Relaxed structures: SiC

Hydrostatic pressure was applied to SiC. The atoms and the lattice relaxed at each pressure.

SiC (P3m1), at 16 GPa, relaxed in HSEsol (our DFT code):
{"group": "P3m1", "cell": {"a": 3.003, "c": 24.55}, "sites": [["C", "1a", 0, 0, 0.0749], ["C", "1a", 0, 0, 0.2749], ["C", "1a", 0, 0, 0.475], ["C", "1a", 0, 0, 0.675], ["C", "1b", "1/3", "2/3", 0.1751], ["C", "1b", "1/3", "2/3", 0.5752], ["C", "1b", "1/3", "2/3", 0.8752], ["C", "1c", "2/3", "1/3", 0.3752], ["C", "1c", "2/3", "1/3", 0.7749], ["C", "1c", "2/3", "1/3", 0.975], ["Si", "1a", 0, 0, 0.1999], ["Si", "1a", 0, 0, 0.3999], ["Si", "1a", 0, 0, 0.6], ["Si", "1a", 0, 0, 0.9999], ["Si", "1b", "1/3", "2/3", 0.0999], ["Si", "1b", "1/3", "2/3", 0.5], ["Si", "1b", "1/3", "2/3", 0.8], ["Si", "1c", "2/3", "1/3", 0.3], ["Si", "1c", "2/3", "1/3", 0.6999], ["Si", "1c", "2/3", "1/3", 0.9]]}

SiC (P3m1), at 16 GPa, relaxed in HSE06 (VASP):
{"group": "P3m1", "cell": {"a": 3.01, "c": 24.611}, "sites": [["C", "1a", 0, 0, 0.0749], ["C", "1a", 0, 0, 0.2749], ["C", "1a", 0, 0, 0.475], ["C", "1a", 0, 0, 0.675], ["C", "1b", "1/3", "2/3", 0.1751], ["C", "1b", "1/3", "2/3", 0.5752], ["C", "1b", "1/3", "2/3", 0.8752], ["C", "1c", "2/3", "1/3", 0.3752], ["C", "1c", "2/3", "1/3", 0.7749], ["C", "1c", "2/3", "1/3", 0.975], ["Si", "1a", 0, 0, 0.1999], ["Si", "1a", 0, 0, 0.4], ["Si", "1a", 0, 0, 0.6], ["Si", "1a", 0, 0, 0.9999], ["Si", "1b", "1/3", "2/3", 0.0999], ["Si", "1b", "1/3", "2/3", 0.5], ["Si", "1b", "1/3", "2/3", 0.8], ["Si", "1c", "2/3", "1/3", 0.3], ["Si", "1c", "2/3", "1/3", 0.6999], ["Si", "1c", "2/3", "1/3", 0.9]]}

SiC (P3m1), at 16 GPa, relaxed in LDA (CP2K):
{"group": "P3m1", "cell": {"a": 2.99, "c": 24.463}, "sites": [["C", "1a", 0, 0, 0.0748], ["C", "1a", 0, 0, 0.2749], ["C", "1a", 0, 0, 0.4749], ["C", "1a", 0, 0, 0.675], ["C", "1b", "1/3", "2/3", 0.1751], ["C", "1b", "1/3", "2/3", 0.5752], ["C", "1b", "1/3", "2/3", 0.8752], ["C", "1c", "2/3", "1/3", 0.3752], ["C", "1c", "2/3", "1/3", 0.7749], ["C", "1c", "2/3", "1/3", 0.975], ["Si", "1a", 0, 0, 0.1999], ["Si", "1a", 0, 0, 0.4], ["Si", "1a", 0, 0, 0.6001], ["Si", "1a", 0, 0, 0.9999], ["Si", "1b", "1/3", "2/3", 0.0999], ["Si", "1b", "1/3", "2/3", 0.5001], ["Si", "1b", "1/3", "2/3", 0.8], ["Si", "1c", "2/3", "1/3", 0.3], ["Si", "1c", "2/3", "1/3", 0.6999], ["Si", "1c", "2/3", "1/3", 0.9]]}
